Relaxed structures: Ge7Si9

In Ge7Si9, one Si atom in 27 (site 9 of 9) was replaced by Al, P or As. All runs used one cell of 48 atoms, in which the atoms and the lattice relaxed.

Ge7Si9 (Cm), relaxed in HSE06:
{"group": "Cm", "cell": {"a": 12.989, "b": 3.915, "c": 13.568, "beta": 100.02}, "sites": [["Ge", "2a", 0.1261, 0.5, 0.9356], ["Ge", "2a", 0.1881, 0.5, 0.2814], ["Ge", "2a", 0.1885, 0, 0.5323], ["Ge", "2a", 0.1899, 0, 0.0344], ["Ge", "2a", 0.3711, 0.5, 0.8087], ["Ge", "2a", 0.435, 0, 0.908], ["Ge", "2a", 0.4384, 0, 0.4058], ["Si", "2a", 0.1223, 0, 0.6875], ["Si", "2a", 0.1231, 0, 0.1884], ["Si", "2a", 0.1264, 0.5, 0.4381], ["Si", "2a", 0.1835, 0.5, 0.7771], ["Si", "2a", 0.3765, 0.5, 0.3108], ["Si", "2a", 0.3769, 0, 0.5635], ["Si", "2a", 0.3776, 0, 0.0671], ["Si", "2a", 0.4379, 0.5, 0.6537], ["Si", "2a", 0.4388, 0.5, 0.1575]]}

Al substituting for Si (site 9 of 9) in Ge7Si9 (Cm), 1 in 27, relaxed in r2SCAN:
48
Lattice="-6.4926 -5.8911 0.0072 6.4926 -5.8911 -0.0072 -2.3758 0 13.3672" pbc="T T T"
Ge 2.384 -7.858 0.457
Ge -4.105 -5.891 0.464
Ge 2.384 -3.924 0.457
Si -1.747 -9.829 0.897
Si -1.742 -5.891 0.89
Si -1.747 -1.954 0.897
Si -1.169 -7.864 2.091
Si 5.322 -5.891 2.107
Si -1.169 -3.918 2.091
Si 1.156 -7.857 2.519
Si -5.338 -5.891 2.522
Si 1.156 -3.925 2.519
Ge -4.724 -7.851 3.772
Ge 1.788 -5.891 3.757
Ge -4.724 -3.932 3.772
Si -2.338 -7.842 4.136
Si -2.338 -3.94 4.136
Si 4.161 -5.891 4.16
Ge -1.786 -9.799 5.42
Ge -1.757 -5.891 5.387
Ge -1.786 -1.983 5.42
Si 0.599 -5.891 5.836
Si 0.578 -9.824 5.856
Si 0.578 -1.958 5.856
Ge 1.172 -7.856 7.106
Ge -5.362 -5.891 7.11
Ge 1.172 -3.927 7.106
Si -2.936 -9.826 7.545
Al -2.935 -5.891 7.537
Si -2.936 -1.956 7.545
Si 4.111 -5.891 8.728
Si -2.351 -7.904 8.766
Si -2.351 -3.878 8.766
Si -0.035 -7.875 9.199
Si -6.549 -5.891 9.189
Si -0.035 -3.907 9.199
Si -5.933 -7.845 10.397
Si 0.525 -5.891 10.382
Si -5.933 -3.937 10.397
Ge -3.569 -7.868 10.828
Ge 2.891 -5.891 10.802
Ge -3.569 -3.914 10.828
Ge -3.004 -9.831 12.149
Ge -2.991 -5.891 12.137
Ge -3.004 -1.951 12.149
Ge -0.581 -9.822 12.5
Ge -0.579 -5.891 12.509
Ge -0.581 -1.96 12.5

Al substituting for Si (site 9 of 9) in Ge7Si9 (Cm), 1 in 27, relaxed in PBEsol:
48
Lattice="-6.4878 -5.8806 0.0055 6.4878 -5.8806 -0.0055 -2.3704 0 13.352" pbc="T T T"
Ge 2.384 -7.845 0.461
Ge -4.1 -5.881 0.466
Ge 2.384 -3.916 0.461
Si -1.744 -9.812 0.901
Si -1.739 -5.881 0.894
Si -1.744 -1.949 0.901
Si -1.167 -7.85 2.089
Si 5.319 -5.881 2.109
Si -1.167 -3.911 2.089
Si 1.153 -7.843 2.518
Si -5.337 -5.881 2.518
Si 1.153 -3.918 2.518
Ge -4.72 -7.836 3.769
Ge 1.792 -5.881 3.755
Ge -4.72 -3.926 3.769
Si -2.337 -7.827 4.128
Si -2.337 -3.934 4.128
Si 4.161 -5.881 4.158
Ge -1.783 -9.779 5.413
Ge -1.752 -5.881 5.382
Ge -1.783 -1.982 5.413
Si 0.601 -5.881 5.829
Si 0.575 -9.807 5.851
Si 0.575 -1.955 5.851
Ge 1.175 -7.842 7.1
Ge -5.352 -5.881 7.102
Ge 1.175 -3.919 7.1
Si -2.935 -9.807 7.533
Al -2.933 -5.881 7.529
Si -2.935 -1.954 7.533
Si 4.112 -5.881 8.717
Si -2.341 -7.892 8.757
Si -2.341 -3.87 8.757
Si -0.032 -7.863 9.188
Si -6.548 -5.881 9.175
Si -0.032 -3.898 9.188
Si -5.925 -7.829 10.379
Si 0.524 -5.881 10.366
Si -5.925 -3.933 10.379
Ge -3.565 -7.853 10.813
Ge 2.886 -5.881 10.783
Ge -3.565 -3.908 10.813
Ge -3 -9.816 12.137
Ge -2.984 -5.881 12.128
Ge -3 -1.945 12.137
Ge -0.577 -9.805 12.482
Ge -0.574 -5.881 12.493
Ge -0.577 -1.956 12.482

Al substituting for Si (site 9 of 9) in Ge7Si9 (Cm), 1 in 27, relaxed in HSE06:
48
Lattice="-6.5051 -5.8851 0.0014 6.5051 -5.8851 -0.0014 -2.3684 0 13.3857" pbc="T T T"
Ge 2.392 -7.85 0.463
Ge -4.109 -5.885 0.465
Ge 2.392 -3.92 0.463
Si -1.75 -9.819 0.9
Si -1.745 -5.885 0.895
Si -1.75 -1.952 0.9
Si -1.167 -7.856 2.095
Si 5.337 -5.885 2.116
Si -1.167 -3.914 2.095
Si 1.157 -7.85 2.524
Si -5.35 -5.885 2.521
Si 1.157 -3.92 2.524
Ge -4.728 -7.842 3.775
Ge 1.799 -5.885 3.763
Ge -4.728 -3.928 3.775
Si -2.34 -7.834 4.138
Si -2.34 -3.936 4.138
Si 4.173 -5.885 4.168
Ge -1.781 -9.789 5.427
Ge -1.747 -5.885 5.393
Ge -1.781 -1.981 5.427
Si 0.608 -5.885 5.844
Si 0.582 -9.813 5.865
Si 0.582 -1.957 5.865
Ge 1.184 -7.848 7.121
Ge -5.364 -5.885 7.119
Ge 1.184 -3.922 7.121
Al -2.935 -5.885 7.546
Si -2.936 -9.817 7.554
Si -2.936 -1.954 7.554
Si 4.129 -5.885 8.746
Si -2.344 -7.898 8.776
Si -2.344 -3.873 8.776
Si -0.031 -7.868 9.212
Si -6.561 -5.885 9.196
Si -0.031 -3.902 9.212
Si -5.936 -7.835 10.404
Si 0.533 -5.885 10.396
Si -5.936 -3.935 10.404
Ge -3.572 -7.86 10.837
Ge 2.9 -5.885 10.817
Ge -3.572 -3.911 10.837
Ge -2.999 -9.821 12.166
Ge -2.987 -5.885 12.156
Ge -2.999 -1.949 12.166
Ge -0.572 -9.812 12.517
Ge -0.572 -5.885 12.527
Ge -0.572 -1.958 12.517

P substituting for Si (site 9 of 9) in Ge7Si9 (Cm), 1 in 27, relaxed in r2SCAN (doubtful: the k-mesh, or the interpolation on it, may be too coarse):
48
Lattice="-6.4814 -5.8908 0.0195 6.4814 -5.8908 -0.0195 -2.397 0 13.2719" pbc="T T T"
Ge 2.375 -7.851 0.451
Ge -4.107 -5.891 0.465
Ge 2.375 -3.931 0.451
Si -1.748 -9.81 0.893
Si -1.752 -5.891 0.896
Si -1.748 -1.971 0.893
Si -1.173 -7.847 2.103
Si 5.313 -5.891 2.063
Si -1.173 -3.935 2.103
Si 1.143 -7.851 2.5
Si -5.334 -5.891 2.517
Si 1.143 -3.93 2.5
Ge -4.717 -7.857 3.745
Ge 1.756 -5.891 3.733
Ge -4.717 -3.925 3.745
Si 4.135 -5.891 4.106
Si -2.351 -7.872 4.151
Si -2.351 -3.91 4.151
Ge -1.757 -9.837 5.395
Ge -1.757 -5.891 5.385
Ge -1.757 -1.945 5.395
Si 0.609 -9.806 5.812
Si 0.602 -5.891 5.832
Si 0.609 -1.975 5.812
Ge 1.175 -7.852 7.06
Ge -5.327 -5.891 7.08
Ge 1.175 -3.929 7.06
Si -2.941 -9.82 7.48
P -2.939 -5.891 7.496
Si -2.941 -1.962 7.48
Si -2.377 -7.85 8.659
Si 4.116 -5.891 8.656
Si -2.377 -3.932 8.659
Si -0.063 -7.835 9.113
Si -0.063 -3.947 9.113
Si -6.539 -5.891 9.162
Si -5.988 -7.867 10.322
Si 0.519 -5.891 10.311
Si -5.988 -3.914 10.322
Ge -3.624 -7.846 10.718
Ge 2.88 -5.891 10.716
Ge -3.624 -3.936 10.718
Ge -3.017 -9.809 12.039
Ge -3.029 -5.891 12.046
Ge -3.017 -1.973 12.039
Ge -0.612 -9.813 12.417
Ge -0.616 -5.891 12.412
Ge -0.612 -1.969 12.417

P substituting for Si (site 9 of 9) in Ge7Si9 (Cm), 1 in 27, relaxed in PBEsol (doubtful: the k-mesh, or the interpolation on it, may be too coarse):
48
Lattice="-6.4726 -5.8889 0.0202 6.4726 -5.8889 -0.0202 -2.3952 0 13.2479" pbc="T T T"
Ge 2.373 -7.847 0.452
Ge -4.102 -5.889 0.467
Ge 2.373 -3.931 0.452
Si -1.744 -9.806 0.895
Si -1.748 -5.889 0.899
Si -1.744 -1.971 0.895
Si -1.172 -7.844 2.1
Si 5.306 -5.889 2.057
Si -1.172 -3.934 2.1
Si 1.139 -7.849 2.497
Si -5.329 -5.889 2.516
Si 1.139 -3.929 2.497
Ge -4.71 -7.855 3.738
Ge 1.75 -5.889 3.726
Ge -4.71 -3.923 3.738
Si -2.346 -7.87 4.145
Si 4.128 -5.889 4.095
Si -2.346 -3.907 4.145
Ge -1.753 -9.836 5.384
Ge -1.755 -5.889 5.376
Ge -1.753 -1.941 5.384
Si 0.61 -9.803 5.802
Si 0.601 -5.889 5.825
Si 0.61 -1.975 5.802
Ge 1.174 -7.85 7.049
Ge 1.174 -3.927 7.049
Ge -5.316 -5.889 7.069
Si -2.935 -9.816 7.467
P -2.935 -5.889 7.48
Si -2.935 -1.962 7.467
Si -2.374 -7.843 8.639
Si 4.112 -5.889 8.637
Si -2.374 -3.934 8.639
Si -0.066 -7.83 9.096
Si -6.531 -5.889 9.147
Si -0.066 -3.947 9.096
Si -5.987 -7.866 10.301
Si 0.517 -5.889 10.29
Si -5.987 -3.911 10.301
Ge -3.624 -7.843 10.694
Ge 2.876 -5.889 10.695
Ge -3.624 -3.935 10.694
Ge -3.016 -9.804 12.017
Ge -3.031 -5.889 12.024
Ge -3.016 -1.974 12.017
Ge -0.612 -9.809 12.396
Ge -0.618 -5.889 12.388
Ge -0.612 -1.969 12.396

P substituting for Si (site 9 of 9) in Ge7Si9 (Cm), 1 in 27, relaxed in HSE06:
48
Lattice="-6.4805 -5.8731 0.0018 6.4805 -5.8731 -0.0018 -2.3602 0 13.3355" pbc="T T T"
Ge 2.378 -7.827 0.458
Ge -4.104 -5.873 0.457
Ge 2.378 -3.919 0.458
Si -1.747 -9.782 0.897
Si -1.75 -5.873 0.902
Si -1.747 -1.964 0.897
Si -1.166 -7.824 2.11
Si 5.315 -5.873 2.092
Si -1.166 -3.922 2.11
Si 1.15 -7.827 2.512
Si -5.33 -5.873 2.514
Si 1.15 -3.92 2.512
Ge -4.703 -7.834 3.747
Ge -4.703 -3.912 3.747
Ge 1.766 -5.873 3.757
Si 4.147 -5.873 4.14
Si -2.337 -7.848 4.162
Si -2.337 -3.898 4.162
Ge -1.74 -9.806 5.42
Ge -1.743 -5.873 5.405
Ge -1.74 -1.941 5.42
Si 0.63 -9.777 5.84
Si 0.63 -1.969 5.84
Si 0.617 -5.873 5.864
Ge 1.195 -7.83 7.104
Ge -5.301 -5.873 7.101
Ge 1.195 -3.916 7.104
Si -2.919 -9.786 7.511
P -2.916 -5.873 7.522
Si -2.919 -1.96 7.511
Si -2.356 -7.823 8.707
Si 4.143 -5.873 8.713
Si -2.356 -3.923 8.707
Si -0.042 -7.813 9.16
Si -6.511 -5.873 9.187
Si -0.042 -3.933 9.16
Si -5.962 -7.842 10.359
Si 0.549 -5.873 10.361
Si -5.962 -3.904 10.359
Ge -3.599 -7.822 10.771
Ge 2.911 -5.873 10.78
Ge -3.599 -3.925 10.771
Ge -2.987 -9.78 12.1
Ge -2.997 -5.873 12.109
Ge -2.987 -1.966 12.1
Ge -0.579 -9.784 12.48
Ge -0.579 -5.873 12.47
Ge -0.579 -1.962 12.48

As substituting for Si (site 9 of 9) in Ge7Si9 (Cm), 1 in 27, relaxed in r2SCAN (doubtful: the k-mesh, or the interpolation on it, may be too coarse):
48
Lattice="-6.4993 -5.9028 0.0155 6.4993 -5.9028 -0.0155 -2.3952 0 13.2855" pbc="T T T"
Ge 2.384 -7.869 0.454
Ge -4.115 -5.903 0.463
Ge 2.384 -3.936 0.454
Si -1.753 -9.837 0.893
Si -1.754 -5.903 0.894
Si -1.753 -1.969 0.893
Si -1.172 -7.868 2.092
Si 5.329 -5.903 2.071
Si -1.172 -3.938 2.092
Si 1.147 -7.869 2.504
Si -5.354 -5.903 2.512
Si 1.147 -3.937 2.504
Ge -4.734 -7.869 3.742
Ge 1.774 -5.903 3.731
Ge -4.734 -3.937 3.742
Si -2.36 -7.888 4.134
Si 4.154 -5.903 4.117
Si -2.36 -3.918 4.134
Ge -1.721 -5.903 5.322
Ge -1.769 -9.846 5.392
Ge -1.769 -1.96 5.392
Si 0.593 -9.819 5.808
Si 0.618 -5.903 5.829
Si 0.593 -1.986 5.808
Ge 1.18 -7.871 7.066
Ge -5.419 -5.903 7.067
Ge 1.18 -3.935 7.066
Si -2.948 -9.851 7.485
As -2.948 -5.903 7.497
Si -2.948 -1.954 7.485
Si -2.354 -7.932 8.71
Si 4.123 -5.903 8.673
Si -2.354 -3.874 8.71
Si -0.043 -7.863 9.134
Si -0.043 -3.942 9.134
Si -6.569 -5.903 9.176
Si -5.982 -7.876 10.336
Si 0.522 -5.903 10.325
Si -5.982 -3.929 10.336
Ge 2.887 -5.903 10.735
Ge -3.617 -7.869 10.754
Ge -3.617 -3.937 10.754
Ge -3.014 -9.839 12.061
Ge -3.015 -5.903 12.065
Ge -3.014 -1.967 12.061
Ge -0.604 -9.835 12.431
Ge -0.606 -5.903 12.433
Ge -0.604 -1.97 12.431

As substituting for Si (site 9 of 9) in Ge7Si9 (Cm), 1 in 27, relaxed in PBEsol (doubtful: the k-mesh, or the interpolation on it, may be too coarse):
48
Lattice="-6.4916 -5.9003 0.017 6.4916 -5.9003 -0.017 -2.3955 0 13.261" pbc="T T T"
Ge 2.382 -7.866 0.455
Ge -4.109 -5.9 0.465
Ge 2.382 -3.935 0.455
Si -1.75 -9.832 0.896
Si -1.752 -5.9 0.898
Si -1.75 -1.969 0.896
Si -1.171 -7.864 2.089
Si 5.322 -5.9 2.065
Si -1.171 -3.937 2.089
Si 1.142 -7.865 2.501
Si -5.35 -5.9 2.509
Si 1.142 -3.936 2.501
Ge -4.729 -7.865 3.734
Ge 1.77 -5.9 3.723
Ge -4.729 -3.935 3.734
Si -2.357 -7.886 4.127
Si 4.148 -5.9 4.106
Si -2.357 -3.915 4.127
Ge -1.719 -5.9 5.31
Ge -1.766 -9.843 5.381
Ge -1.766 -1.958 5.381
Si 0.593 -9.814 5.798
Si 0.618 -5.9 5.82
Si 0.593 -1.986 5.798
Ge 1.178 -7.867 7.054
Ge -5.413 -5.9 7.056
Ge 1.178 -3.933 7.054
Si -2.944 -9.848 7.471
As -2.945 -5.9 7.482
Si -2.944 -1.953 7.471
Si -2.352 -7.926 8.692
Si 4.117 -5.9 8.654
Si -2.352 -3.874 8.692
Si -0.046 -7.858 9.116
Si -0.046 -3.943 9.116
Si -6.565 -5.9 9.162
Si -5.982 -7.874 10.314
Si 0.518 -5.9 10.304
Si -5.982 -3.926 10.314
Ge -3.618 -7.864 10.731
Ge 2.88 -5.9 10.712
Ge -3.618 -3.936 10.731
Ge -3.015 -9.833 12.039
Ge -3.018 -5.9 12.044
Ge -3.015 -1.967 12.039
Ge -0.605 -9.83 12.408
Ge -0.608 -5.9 12.411
Ge -0.605 -1.97 12.408

As substituting for Si (site 9 of 9) in Ge7Si9 (Cm), 1 in 27, relaxed in HSE06:
48
Lattice="-6.4894 -5.8836 0.003 6.4894 -5.8836 -0.003 -2.3659 0 13.3681" pbc="T T T"
Ge 2.384 -7.844 0.461
Ge -4.105 -5.884 0.46
Ge 2.384 -3.924 0.461
Si -1.747 -9.807 0.901
Si -1.747 -5.884 0.903
Si -1.747 -1.961 0.901
Si -1.165 -7.844 2.103
Si 5.321 -5.884 2.099
Si -1.165 -3.923 2.103
Si 1.152 -7.841 2.518
Si -5.339 -5.884 2.516
Si 1.152 -3.926 2.518
Ge -4.716 -7.845 3.754
Ge 1.778 -5.884 3.76
Ge -4.716 -3.922 3.754
Si -2.344 -7.865 4.146
Si 4.157 -5.884 4.149
Si -2.344 -3.902 4.146
Ge -1.714 -5.884 5.346
Ge -1.756 -9.813 5.426
Ge -1.756 -1.954 5.426
Si 0.612 -9.788 5.845
Si 0.612 -1.979 5.845
Si 0.629 -5.884 5.866
Ge 1.189 -7.845 7.121
Ge -5.386 -5.884 7.105
Ge 1.189 -3.922 7.121
Si -2.927 -9.816 7.528
As -2.924 -5.884 7.537
Si -2.927 -1.951 7.528
Si 4.136 -5.884 8.737
Si -2.344 -7.903 8.773
Si -2.344 -3.864 8.773
Si -0.03 -7.839 9.193
Si -6.535 -5.884 9.218
Si -0.03 -3.928 9.193
Si -5.959 -7.849 10.394
Si 0.542 -5.884 10.39
Si -5.959 -3.918 10.394
Ge -3.598 -7.842 10.821
Ge 2.905 -5.884 10.805
Ge -3.598 -3.925 10.821
Ge -2.994 -9.808 12.139
Ge -2.992 -5.884 12.144
Ge -2.994 -1.959 12.139
Ge -0.58 -9.804 12.511
Ge -0.575 -5.884 12.509
Ge -0.58 -1.964 12.511
